VTi3C2Si2 (Pmm2)

VTi3C2Si2 was modelled from NbTi3C2Si2 (Pmm2; itself made from TiSi by substitution) by replacing Nb by V.

Method
Our DFT code relaxed the cell in r2SCAN, with our DFT code's soft PAW datasets, plane waves to 500 eV, Gaussian smearing of 0.1 eV. A copy was also relaxed with the hybrid HSE06 (our DFT code), PBEsol (our DFT code) and the machine-learned potential SevenNet-l3i5.

Computing times, on virtual CPUs of a shared AMD EPYC server
Method | k-points | One run
r2SCAN (our DFT code) | 14×7×6 | 1.8 min on 1 CPU
r2SCAN (VASP) | 14×7×6 | not given
PBEsol (our DFT code) | 14×7×6 | 65 s on 1 CPU
r2SCAN+SOC (our DFT code) | 14×7×6 | 2.3 min on 2 CPUs
HSE06 (our DFT code) | 11×6×5 | 90 s on 4 CPUs
HISS (our DFT code) | 11×6×5 | 87 s on 4 CPUs
SevenNet-l3i5 | n/a | under 1 s on 1 CPU
One run is the wall time to compute the 8-atom cell from scratch, at fixed geometry with those k-points, plus any analysis of its bands, orbitals and charges, which differs between methods.

The formation energy's elemental references include diamond-cubic C. HSE06 tends to make a metal's bands too wide and its moments too large, so a GGA is often nearer to measurement. The density of states is a broadened average over interpolated bands, and can be 20% or more from the value at the Fermi level itself.

Structure
The crystal is orthorhombic (Pmm2). Its primitive cell in extended XYZ format, in Å:
8
Lattice="2.9784 0 0 0 5.609 0 0 0 6.3286" pbc="T T T"
C 1.489 1.427 0.909
C 1.489 4.182 0.909
Si 0 4.38 4.144
Si 0 1.229 4.144
Ti 0 2.804 0.028
Ti 1.489 2.804 2.534
Ti 0 0 0.194
V 1.489 0 2.362

Properties
Property | Method and value
Formation energy (eV/atom) | r2SCAN gives −0.355, HSE06 gives −0.353, PBEsol gives −0.338, SevenNet-l3i5 gives −0.412
Volume per atom (Å³) | r2SCAN gives 13.22, HSE06 gives 13.03, PBEsol gives 12.90, SevenNet-l3i5 gives 12.88
Bulk modulus (GPa) | SevenNet-l3i5 gives 166
Density of states at E_F (states/eV per atom) | r2SCAN gives 0.53, HSE06 gives 0.35, PBEsol gives 0.63
Highest phonon at Γ (cm⁻¹) | PBEsol gives 722, SevenNet-l3i5 gives 750

It has no band gap in r2SCAN, and the states at the Fermi level are mainly Ti d and V d. It has none in HSE06 or HISS either.

Stability
At 0 K, PBEsol finds an imaginary vibration in a supercell of 128 atoms, which may only come from too few k-points.